Relaxed structures: Sc2AgAl2

In Sc2AgAl2, one Ag atom in 6 was replaced by Cd, Pt or Au. All runs used one cell of 30 atoms, in which the atoms and the lattice relaxed.

Sc2AgAl2 (P4/mbm), relaxed in r2SCAN:
{"group": "P4/mbm", "cell": {"a": 6.727, "c": 4.334}, "sites": [["Ag", "2b", 0, 0, 0.5], ["Al", "4h", 0.1365, 0.3635, 0.5], ["Sc", "4g", 0.1651, 0.6651, 0]]}

Sc2AgAl2 (P4/mbm), relaxed in PBEsol:
{"group": "P4/mbm", "cell": {"a": 6.69, "c": 4.283}, "sites": [["Ag", "2b", 0, 0, 0.5], ["Al", "4h", 0.1367, 0.3633, 0.5], ["Sc", "4g", 0.1652, 0.6652, 0]]}

Sc2AgAl2 (P4/mbm), relaxed in HSE06:
{"group": "P4/mbm", "cell": {"a": 6.751, "c": 4.331}, "sites": [["Ag", "2b", 0, 0, 0.5], ["Al", "4h", 0.1364, 0.3636, 0.5], ["Sc", "4g", 0.1649, 0.6649, 0]]}

Sc2AgAl2 (P4/mbm), relaxed in HSEsol:
{"group": "P4/mbm", "cell": {"a": 6.689, "c": 4.302}, "sites": [["Ag", "2b", 0, 0, 0.5], ["Al", "4h", 0.1367, 0.3633, 0.5], ["Sc", "4g", 0.1651, 0.6651, 0]]}

Cd substituting for Ag in Sc2AgAl2 (P4/mbm), 1 in 6, relaxed in r2SCAN:
{"group": "P4/m", "cell": {"a": 6.747, "c": 13.006}, "sites": [["Ag", "1c", 0.5, 0.5, 0], ["Ag", "2g", 0, 0, 0.3335], ["Ag", "2h", 0.5, 0.5, 0.3363], ["Al", "4j", 0.142, 0.372, 0], ["Al", "8l", 0.1368, 0.364, 0.3337], ["Cd", "1a", 0, 0, 0], ["Sc", "4k", 0.1649, 0.6653, 0.5], ["Sc", "8l", 0.1635, 0.667, 0.1676]]}

Cd substituting for Ag in Sc2AgAl2 (P4/mbm), 1 in 6, relaxed in PBEsol:
{"group": "P4/m", "cell": {"a": 6.711, "c": 12.85}, "sites": [["Ag", "1c", 0.5, 0.5, 0], ["Ag", "2g", 0, 0, 0.3339], ["Ag", "2h", 0.5, 0.5, 0.3355], ["Al", "4j", 0.1417, 0.3714, 0], ["Al", "8l", 0.1368, 0.3637, 0.3337], ["Cd", "1a", 0, 0, 0], ["Sc", "4k", 0.165, 0.6653, 0.5], ["Sc", "8l", 0.1642, 0.6664, 0.1676]]}

Cd substituting for Ag in Sc2AgAl2 (P4/mbm), 1 in 6, relaxed in HSE06:
{"group": "P4/m", "cell": {"a": 6.768, "c": 13.009}, "sites": [["Ag", "1c", 0.5, 0.5, 0], ["Ag", "2g", 0, 0, 0.3342], ["Ag", "2h", 0.5, 0.5, 0.3369], ["Al", "4j", 0.142, 0.372, 0], ["Al", "8l", 0.1366, 0.3639, 0.3337], ["Cd", "1a", 0, 0, 0], ["Sc", "4k", 0.1649, 0.6648, 0.5], ["Sc", "8l", 0.1636, 0.6665, 0.1677]]}

Cd substituting for Ag in Sc2AgAl2 (P4/mbm), 1 in 6, relaxed in HSEsol:
{"group": "P4/m", "cell": {"a": 6.707, "c": 12.917}, "sites": [["Ag", "1c", 0.5, 0.5, 0], ["Ag", "2g", 0, 0, 0.3345], ["Ag", "2h", 0.5, 0.5, 0.3376], ["Al", "4j", 0.1423, 0.3715, 0], ["Al", "8l", 0.1369, 0.3635, 0.3337], ["Cd", "1a", 0, 0, 0], ["Sc", "4k", 0.1651, 0.6649, 0.5], ["Sc", "8l", 0.1639, 0.6664, 0.1676]]}

Pt substituting for Ag in Sc2AgAl2 (P4/mbm), 1 in 6, relaxed in r2SCAN:
{"group": "P4/m", "cell": {"a": 6.701, "c": 12.978}, "sites": [["Ag", "1c", 0.5, 0.5, 0], ["Ag", "2g", 0, 0, 0.3438], ["Ag", "2h", 0.5, 0.5, 0.3426], ["Al", "4j", 0.1325, 0.3567, 0], ["Al", "8l", 0.1372, 0.3646, 0.332], ["Pt", "1a", 0, 0, 0], ["Sc", "4k", 0.1652, 0.6657, 0.5], ["Sc", "8l", 0.1611, 0.6699, 0.1648]]}

Pt substituting for Ag in Sc2AgAl2 (P4/mbm), 1 in 6, relaxed in PBEsol:
{"group": "P4/m", "cell": {"a": 6.667, "c": 12.821}, "sites": [["Ag", "1c", 0.5, 0.5, 0], ["Ag", "2g", 0, 0, 0.3419], ["Ag", "2h", 0.5, 0.5, 0.3388], ["Al", "4j", 0.1329, 0.3574, 0], ["Al", "8l", 0.1372, 0.3643, 0.3322], ["Pt", "1a", 0, 0, 0], ["Sc", "4k", 0.1653, 0.6656, 0.5], ["Sc", "8l", 0.1619, 0.6696, 0.1648]]}

Pt substituting for Ag in Sc2AgAl2 (P4/mbm), 1 in 6, relaxed in HSE06:
{"group": "P4/m", "cell": {"a": 6.72, "c": 12.978}, "sites": [["Ag", "1c", 0.5, 0.5, 0], ["Ag", "2g", 0, 0, 0.3459], ["Ag", "2h", 0.5, 0.5, 0.3469], ["Al", "4j", 0.1321, 0.3562, 0], ["Al", "8l", 0.1373, 0.3652, 0.3319], ["Pt", "1a", 0, 0, 0], ["Sc", "4k", 0.1651, 0.6653, 0.5], ["Sc", "8l", 0.1598, 0.6711, 0.1648]]}

Pt substituting for Ag in Sc2AgAl2 (P4/mbm), 1 in 6, relaxed in HSEsol:
{"group": "P4/m", "cell": {"a": 6.665, "c": 12.872}, "sites": [["Ag", "1c", 0.5, 0.5, 0], ["Ag", "2g", 0, 0, 0.3465], ["Ag", "2h", 0.5, 0.5, 0.3482], ["Al", "4j", 0.133, 0.3566, 0], ["Al", "8l", 0.1377, 0.365, 0.3319], ["Pt", "1a", 0, 0, 0], ["Sc", "4k", 0.1655, 0.6653, 0.5], ["Sc", "8l", 0.1599, 0.6712, 0.1648]]}

Au substituting for Ag in Sc2AgAl2 (P4/mbm), 1 in 6, relaxed in r2SCAN:
{"group": "P4/m", "cell": {"a": 6.707, "c": 13.024}, "sites": [["Ag", "1c", 0.5, 0.5, 0], ["Ag", "2g", 0, 0, 0.3403], ["Ag", "2h", 0.5, 0.5, 0.3395], ["Al", "4j", 0.136, 0.3618, 0], ["Al", "8l", 0.1368, 0.3638, 0.3328], ["Au", "1a", 0, 0, 0], ["Sc", "4k", 0.1655, 0.6654, 0.5], ["Sc", "8l", 0.1632, 0.6672, 0.1665]]}

Au substituting for Ag in Sc2AgAl2 (P4/mbm), 1 in 6, relaxed in PBEsol:
{"group": "P4/m", "cell": {"a": 6.672, "c": 12.876}, "sites": [["Ag", "1c", 0.5, 0.5, 0], ["Ag", "2g", 0, 0, 0.3385], ["Ag", "2h", 0.5, 0.5, 0.3366], ["Al", "4j", 0.1361, 0.3621, 0], ["Al", "8l", 0.1369, 0.3636, 0.3329], ["Au", "1a", 0, 0, 0], ["Sc", "4k", 0.1655, 0.6654, 0.5], ["Sc", "8l", 0.1637, 0.6671, 0.1664]]}

Au substituting for Ag in Sc2AgAl2 (P4/mbm), 1 in 6, relaxed in HSE06:
{"group": "P4/m", "cell": {"a": 6.73, "c": 13.018}, "sites": [["Ag", "1c", 0.5, 0.5, 0], ["Ag", "2g", 0, 0, 0.3441], ["Ag", "2h", 0.5, 0.5, 0.3446], ["Al", "4j", 0.1361, 0.3618, 0], ["Al", "8l", 0.1366, 0.3641, 0.3327], ["Au", "1a", 0, 0, 0], ["Sc", "4k", 0.1656, 0.6651, 0.5], ["Sc", "8l", 0.1625, 0.6674, 0.1667]]}

Au substituting for Ag in Sc2AgAl2 (P4/mbm), 1 in 6, relaxed in HSEsol:
{"group": "P4/m", "cell": {"a": 6.67, "c": 12.919}, "sites": [["Ag", "1c", 0.5, 0.5, 0], ["Ag", "2g", 0, 0, 0.3451], ["Ag", "2h", 0.5, 0.5, 0.3457], ["Al", "4j", 0.1366, 0.3618, 0], ["Al", "8l", 0.1369, 0.3637, 0.3327], ["Au", "1a", 0, 0, 0], ["Sc", "4k", 0.1656, 0.6654, 0.5], ["Sc", "8l", 0.1628, 0.6674, 0.1667]]}
